Computed properties of La2NiPtSi2 (Pc)

This crystal was built from LaNiSi (I41md) by replacing 50% of the Ni by Pt in an ordered pattern.

Method
Our DFT code relaxed the cell in r2SCAN, with our DFT code's soft PAW datasets, plane waves to 500 eV, Gaussian smearing of 0.1 eV. A copy was also relaxed with the hybrid HSE06 (our DFT code), PBEsol (our DFT code) and the machine-learned potential MACE-MPA-0.

Computing times, on virtual CPUs of a shared AMD EPYC server
Method | k-points | One run
r2SCAN (our DFT code) | 5×5×5 | 2.2 min on 1 CPU
PBEsol (our DFT code) | 5×5×5 | 88 s on 1 CPU
r2SCAN+rVV10 (our DFT code) | 5×5×5 | 90 s on 1 CPU
SCAN+rVV10 (VASP) | 5×5×5 | not given
HSE06 (our DFT code) | 5×5×5 | 2.1 min on 6 CPUs
MACE-MPA-0 | n/a | under 1 s on 1 CPU
One run is the wall time to compute the 12-atom cell from scratch, at fixed geometry with those k-points, plus any analysis of its bands, orbitals and charges, which differs between methods.

The properties listed below are for a state with no moment on Ni. HSE06 tends to make a metal's bands too wide and its moments too large, so a GGA is often nearer to measurement. The density of states is a broadened average over interpolated bands, and can be 20% or more from the value at the Fermi level itself.

Structure
The crystal is monoclinic, Pc (No. 7), with a = 5.986 Å, b = 5.993 Å, c = 7.739 Å, β = 112.7°. Its sites are Si 2a (0.434, 0.384, 0.347), 2a (0.905, 0.137, 0.833); Pt 2a (0.089, 0.126, 0.179); Ni 2a (0.588, 0.622, 0.176); La 2a (0.006, 0.373, 0.500), 2a (0.497, 0.125, 0.002).

Stability
At 0 K, r2SCAN finds no imaginary vibration at the zone centre.

Properties
Property | r2SCAN | HSE06 | PBEsol | MACE-MPA-0
Formation energy (eV/atom) | −0.993 | −1.010 | −0.940 | −0.941
Volume per atom (Å³) | 21.34 | 21.21 | 20.67 | 21.57
Bulk modulus (GPa) | n/a | n/a | 109 | 81
Density of states within 0.4 eV of E_F (states/eV per atom) | 0.67 | 0.52 | 0.73 | n/a
Shear modulus (GPa) | n/a | n/a | 36 | 30
Debye temperature from elasticity (K) | n/a | n/a | 260 | 238

It has no band gap in r2SCAN. It has none in HSE06 either.